Sr2Ru4SiGe3 (Amm2)

This crystal was built from SrRu2Ge2 (I4/mmm) by replacing 25% of the Ge by Si in an ordered pattern.

How was it computed?
We optimised the atoms and lattice with plane-wave r2SCAN in our DFT code, keeping the symmetry. For comparison we relaxed it with the hybrid HISS (our DFT code).

Computing times, on virtual CPUs of a shared AMD EPYC server
Method | k-points | One run
r2SCAN (our DFT code) | 7×7×6 | 2.6 min on 1 CPU
HISS (our DFT code) | 7×7×6 | 2.1 min on 8 CPUs
One run is the wall time to compute the 10-atom cell from scratch, at fixed geometry with those k-points, plus any analysis of its bands, orbitals and charges, which differs between methods.

HISS tends to make a metal's bands too wide and its moments too large, so a GGA is often nearer to measurement. HISS is a doubly range-separated hybrid on PBE, with exact exchange only at middle range. The density of states is a broadened average over interpolated bands, and can be 20% or more from the value at the Fermi level itself.

Where are the atoms?
The crystal is orthorhombic (Amm2). Its primitive cell in JSON:
{"lattice_angstrom": [[-2.1486, -2.1486, 5.1518], [2.1486, 2.1486, 5.1518], [-4.2994, 4.2994, 0.0]], "species": ["Si", "Ge", "Ge", "Ge", "Sr", "Sr", "Ru", "Ru", "Ru", "Ru"], "fractional": [[0.8463, 0.8463, 0.5], [0.3612, 0.3612, 0.0], [0.6442, 0.6442, 0.0], [0.1393, 0.1393, 0.5], [0.9999, 0.9999, 0.0], [0.5003, 0.5003, 0.5], [0.0015, 0.5028, 0.2529], [0.5028, 0.0015, 0.7471], [0.5028, 0.0015, 0.2529], [0.0015, 0.5028, 0.7471]]}

What is known of its stability?
At 0 K, r2SCAN finds no imaginary vibration at the zone centre. Its r2SCAN energy of mixing from SrRu2Ge2 and SrRu2Si2 in the I4/mmm structure is −4 meV/atom.

What does the calculation predict?
Property | Method and value
Formation energy (eV/atom) | r2SCAN gives −0.601
Volume per atom (Å³) | r2SCAN gives 19.04, HISS gives 18.85
Density of states within 0.4 eV of E_F (states/eV per atom) | r2SCAN gives 0.42, HISS gives 0.16

It has no band gap in r2SCAN, and the states at the Fermi level are mainly Ru d and Ge p. It has none in HISS either. VdW-DF2 in the program VASP disagrees on the volume per atom, giving 21.02 Å³.